Relaxed structures: K2AgAuS2

In K2AgAuS2, every S atom was replaced by O, Se or Te. Each began in the structure of K2AgAuS2, and the atoms and the lattice relaxed within its symmetry.

K2AgAuS2 (C2/m), relaxed in r2SCAN (VASP):
{"group": "C2/m", "cell": {"a": 8.07, "b": 6.36, "c": 6.277, "beta": 91.57}, "sites": [["Ag", "2a", 0, 0, 0], ["Au", "2c", 0, 0, 0.5], ["K", "4i", 0.1312, 0.5, 0.7417], ["S", "4i", 0.2164, 0, 0.7524]]}

K2AgAuS2 (C2/m), relaxed in PBEsol (VASP):
{"group": "C2/m", "cell": {"a": 8.077, "b": 6.312, "c": 6.181, "beta": 91.27}, "sites": [["Ag", "2a", 0, 0, 0], ["Au", "2c", 0, 0, 0.5], ["K", "4i", 0.1323, 0.5, 0.7428], ["S", "4i", 0.2154, 0, 0.7523]]}

K2AgAuS2 (C2/m), relaxed in LDA (Quantum ESPRESSO):
{"group": "C2/m", "cell": {"a": 7.876, "b": 6.143, "c": 6.019, "beta": 91.33}, "sites": [["Ag", "2a", 0, 0, 0], ["Au", "2c", 0, 0, 0.5], ["K", "4i", 0.1303, 0.5, 0.7428], ["S", "4i", 0.2235, 0, 0.7533]]}

K2AgAuS2 (C2/m), relaxed in r2SCAN+D3(BJ) (VASP):
{"group": "C2/m", "cell": {"a": 7.983, "b": 6.262, "c": 6.18, "beta": 91.71}, "sites": [["Ag", "2a", 0, 0, 0], ["Au", "2c", 0, 0, 0.5], ["K", "4i", 0.1294, 0.5, 0.742], ["S", "4i", 0.2212, 0, 0.753]]}

K2AgAuO2 (C2/m), relaxed in PBEsol (VASP):
{"group": "C2/m", "cell": {"a": 10.988, "b": 5.07, "c": 5.7, "beta": 103.65}, "sites": [["Ag", "2a", 0, 0, 0], ["Au", "2c", 0, 0, 0.5], ["K", "4i", 0.1955, 0.5, 0.7702], ["O", "4i", 0.1347, 0, 0.8075]]}

K2AgAuO2 (C2/m), relaxed in r2SCAN+D3(BJ) (VASP):
{"group": "C2/m", "cell": {"a": 10.511, "b": 5.06, "c": 5.595, "beta": 98.62}, "sites": [["Ag", "2a", 0, 0, 0], ["Au", "2c", 0, 0, 0.5], ["K", "4i", 0.2038, 0.5, 0.7553], ["O", "4i", 0.1433, 0, 0.7853]]}

K2AgAuO2 (C2/m), relaxed in HSE06 (VASP):
{"group": "C2/m", "cell": {"a": 11.575, "b": 5.067, "c": 5.978, "beta": 107.96}, "sites": [["Ag", "2a", 0, 0, 0], ["Au", "2c", 0, 0, 0.5], ["K", "4i", 0.1896, 0.5, 0.785], ["O", "4i", 0.1247, 0, 0.8195]]}

K2AgAuSe2 (C2/m), relaxed in PBEsol (VASP):
{"group": "C2/m", "cell": {"a": 8.318, "b": 6.477, "c": 6.389, "beta": 91.38}, "sites": [["Ag", "2a", 0, 0, 0], ["Au", "2c", 0, 0, 0.5], ["K", "4i", 0.1378, 0.5, 0.7405], ["Se", "4i", 0.2226, 0, 0.7535]]}

K2AgAuSe2 (C2/m), relaxed in r2SCAN+D3(BJ) (VASP):
{"group": "C2/m", "cell": {"a": 8.225, "b": 6.43, "c": 6.384, "beta": 91.86}, "sites": [["Ag", "2a", 0, 0, 0], ["Au", "2c", 0, 0, 0.5], ["K", "4i", 0.1353, 0.5, 0.7391], ["Se", "4i", 0.228, 0, 0.7545]]}

K2AgAuSe2 (C2/m), relaxed in HSE06 (VASP):
{"group": "C2/m", "cell": {"a": 8.374, "b": 6.609, "c": 6.66, "beta": 91.49}, "sites": [["Ag", "2a", 0, 0, 0], ["Au", "2c", 0, 0, 0.5], ["K", "4i", 0.1379, 0.5, 0.7392], ["Se", "4i", 0.2165, 0, 0.752]]}

K2AgAuTe2 (C2/m), relaxed in r2SCAN (VASP):
{"group": "C2/m", "cell": {"a": 8.58, "b": 6.932, "c": 7.042, "beta": 91.8}, "sites": [["Ag", "2a", 0, 0, 0], ["Au", "2c", 0, 0, 0.5], ["K", "4i", 0.148, 0.5, 0.7362], ["Te", "4i", 0.2267, 0, 0.7546]]}

K2AgAuTe2 (C2/m), relaxed in PBEsol (VASP):
{"group": "C2/m", "cell": {"a": 8.551, "b": 6.83, "c": 6.929, "beta": 91.59}, "sites": [["Ag", "2a", 0, 0, 0], ["Au", "2c", 0, 0, 0.5], ["K", "4i", 0.1466, 0.5, 0.7372], ["Te", "4i", 0.227, 0, 0.7549]]}

K2AgAuTe2 (C2/m), relaxed in LDA (Quantum ESPRESSO):
{"group": "C2/m", "cell": {"a": 8.382, "b": 6.631, "c": 6.716, "beta": 91.79}, "sites": [["Ag", "2a", 0, 0, 0], ["Au", "2c", 0, 0, 0.5], ["K", "4i", 0.1479, 0.5, 0.7358], ["Te", "4i", 0.2366, 0, 0.7571]]}

K2AgAuTe2 (C2/m), relaxed in r2SCAN+D3(BJ) (VASP):
{"group": "C2/m", "cell": {"a": 8.503, "b": 6.809, "c": 6.9, "beta": 92.11}, "sites": [["Ag", "2a", 0, 0, 0], ["Au", "2c", 0, 0, 0.5], ["K", "4i", 0.1461, 0.5, 0.7354], ["Te", "4i", 0.2321, 0, 0.7563]]}

K2AgAuTe2 (C2/m), relaxed in HSE06 (VASP):
{"group": "C2/m", "cell": {"a": 8.64, "b": 6.99, "c": 7.217, "beta": 91.51}, "sites": [["Ag", "2a", 0, 0, 0], ["Au", "2c", 0, 0, 0.5], ["K", "4i", 0.1463, 0.5, 0.7362], ["Te", "4i", 0.2203, 0, 0.7525]]}

K2AgAuSe2 (C2/m), held on the lattice of K2AgAuS2, relaxed in r2SCAN (VASP):
{"group": "C2/m", "cell": {"a": 8.07, "b": 6.36, "c": 6.277, "beta": 91.57}, "sites": [["Ag", "2a", 0, 0, 0], ["Au", "2c", 0, 0, 0.5], ["K", "4i", 0.1348, 0.5, 0.7404], ["Se", "4i", 0.2341, 0, 0.7537]]}

K2AgAuSe2 (C2/m), held on the lattice of K2AgAuS2, relaxed in PBEsol (VASP):
{"group": "C2/m", "cell": {"a": 8.078, "b": 6.312, "c": 6.18, "beta": 91.27}, "sites": [["Ag", "2a", 0, 0, 0], ["Au", "2c", 0, 0, 0.5], ["K", "4i", 0.1341, 0.5, 0.7417], ["Se", "4i", 0.2336, 0, 0.7535]]}

K2AgAuSe2 (C2/m), held on the lattice of K2AgAuS2, relaxed in r2SCAN+D3(BJ) (VASP):
{"group": "C2/m", "cell": {"a": 7.983, "b": 6.26, "c": 6.18, "beta": 91.7}, "sites": [["Ag", "2a", 0, 0, 0], ["Au", "2c", 0, 0, 0.5], ["K", "4i", 0.1344, 0.5, 0.74], ["Se", "4i", 0.2385, 0, 0.7546]]}

K2AgAuSe2 (C2/m), held on the lattice of K2AgAuS2, relaxed in HSE06 (VASP):
{"group": "C2/m", "cell": {"a": 8.139, "b": 6.432, "c": 6.446, "beta": 91.42}, "sites": [["Ag", "2a", 0, 0, 0], ["Au", "2c", 0, 0, 0.5], ["K", "4i", 0.1345, 0.5, 0.7408], ["Se", "4i", 0.2276, 0, 0.7522]]}
